TaTiCN (Pmn21)

This crystal was built from TaNbCN (Pmn21; itself made from NbN by substitution) by replacing Nb by Ti.

Method
r2SCAN: meta-GGA DFT (our DFT code), gave the structure
PBEsol: plane-wave DFT (our DFT code), relaxed for itself

Computing times, on virtual CPUs of a shared AMD EPYC server
Method | k-points | One run
r2SCAN (our DFT code) | 13×8×8 | 2 min on 1 CPU
PBEsol (our DFT code) | 13×8×8 | 86 s on 1 CPU
mBEEF (VASP) | 13×8×8 | not given
revTPSS (VASP) | 13×8×8 | not given
HSE06 (our DFT code) | 11×7×7 | 62 s on 6 CPUs
PBEsol+DMFT (w2dynamics) | 12×6×6 | not given
One run is the wall time to compute the 8-atom cell from scratch, at fixed geometry with those k-points, plus any analysis of its bands, orbitals and charges, which differs between methods. DMFT's k-points and times are for primitive cells, which can have fewer atoms, and one run covers its bands and all the iterations of its loop.

The formation energy's elemental references include diamond-cubic C. The resistivity is only the part that phonons cause in a perfect, ordered crystal, by the Boltzmann equation with harmonic phonons and no thermal expansion. In tests, half of 74 compounds measured 1.1 to 2 times r2SCAN's value, or 1.2 to 2.1 times PBEsol's, in part from their defects. A quarter measured more, carbides often several times as much, and a few about a third less than was computed. Spin-orbit coupling is left out, and can matter with Ta: in tests with Ta, W, Re, Ir and Pt, leaving it out put the resistivity 4 to 36% low. The mean over directions is the inverse of the mean conductivity, and is near a polycrystal's value.

Structure
The crystal is orthorhombic (Pmn21). Its primitive cell in JSON:
{"lattice_angstrom": [[3.017, 0.0, 0.0], [0.0, 5.2563, 0.0], [0.0, 0.0, 5.2313]], "species": ["C", "C", "N", "N", "Ti", "Ti", "Ta", "Ta"], "fractional": [[0.0, 0.2569, 0.0001], [0.5, 0.7431, 0.5001], [0.0, 0.749, 0.9995], [0.5, 0.251, 0.4995], [0.5, 0.4918, 0.1675], [0.0, 0.5082, 0.6675], [0.5, 0.0054, 0.8329], [0.0, 0.9946, 0.3329]]}

Properties
Formation energy (eV/atom): r2SCAN gives −1.164, PBEsol gives −1.131
Volume per atom (Å³): r2SCAN gives 10.37, PBEsol gives 10.19
Resistivity from phonons at 300 K (mean over directions), in μΩ cm: r2SCAN gives 34.2, PBEsol gives 26.9
Bulk modulus (GPa): PBEsol gives 307

It has no band gap in r2SCAN, and the states at the Fermi level are mainly Ti d and Ta d. It has none in HSE06 either. Dynamical mean-field theory (PBEsol+DMFT in w2dynamics; U = 4.6 eV and J = 0.57 eV on Ti d; a static U of 6 eV on N p) describes the paramagnet at 600 K. Such results depend on U and J, and some true Mott insulators stay metals. The paramagnet is a Fermi liquid. It has a mass enhancement of 1.1 and no large unscreened d moment.

Stability
At 0 K, r2SCAN finds no imaginary vibration in a supercell of 128 atoms.